Relaxed structures: Re2N3F3

A uniaxial stress strained Re2N3F3 along [001]. Positive strain is tensile. Indices refer to the conventional cell of the ordered crystal (C2). The atoms and the rest of the lattice relaxed, so that the only stress is the imposed one.

Re2N3F3 (C2), -0.75% uniaxial strain along [001], relaxed in PBEsol (VASP):
{"group": "C2", "cell": {"a": 8.529, "b": 5.181, "c": 4.569, "beta": 94.5}, "sites": [["F", "2a", 0, 0.6383, 0], ["F", "4c", 0.1741, 0.8334, 0.496], ["N", "2b", 0, 0.3835, 0.5], ["N", "4c", 0.1939, 0.193, 0.9909], ["Re", "4c", 0.1681, 0.4626, 0.7647]]}

Re2N3F3 (C2), +0.75% uniaxial strain along [001], relaxed in PBEsol (VASP):
{"group": "C2", "cell": {"a": 8.498, "b": 5.159, "c": 4.638, "beta": 94.86}, "sites": [["F", "2a", 0, 0.6367, 0], ["F", "4c", 0.1751, 0.8336, 0.4942], ["N", "2b", 0, 0.3844, 0.5], ["N", "4c", 0.1939, 0.1932, 0.9901], ["Re", "4c", 0.1681, 0.4627, 0.7649]]}

Re2N3F3 (C2), +1.5% uniaxial strain along [001], relaxed in PBEsol (VASP):
{"group": "C2", "cell": {"a": 8.482, "b": 5.149, "c": 4.672, "beta": 95.03}, "sites": [["F", "2a", 0, 0.6358, 0], ["F", "4c", 0.1755, 0.8337, 0.4932], ["N", "2b", 0, 0.3849, 0.5], ["N", "4c", 0.194, 0.1933, 0.9898], ["Re", "4c", 0.1681, 0.4627, 0.765]]}

Re2N3F3 (C2), +1.5% uniaxial strain along [001], other dimensions held, relaxed in PBEsol (VASP):
{"group": "C2", "cell": {"a": 8.515, "b": 5.17, "c": 4.673, "beta": 94.75}, "sites": [["F", "2a", 0, 0.6349, 0], ["F", "4c", 0.1762, 0.8332, 0.4941], ["N", "2b", 0, 0.3856, 0.5], ["N", "4c", 0.1951, 0.1943, 0.9901], ["Re", "4c", 0.1678, 0.4623, 0.765]]}
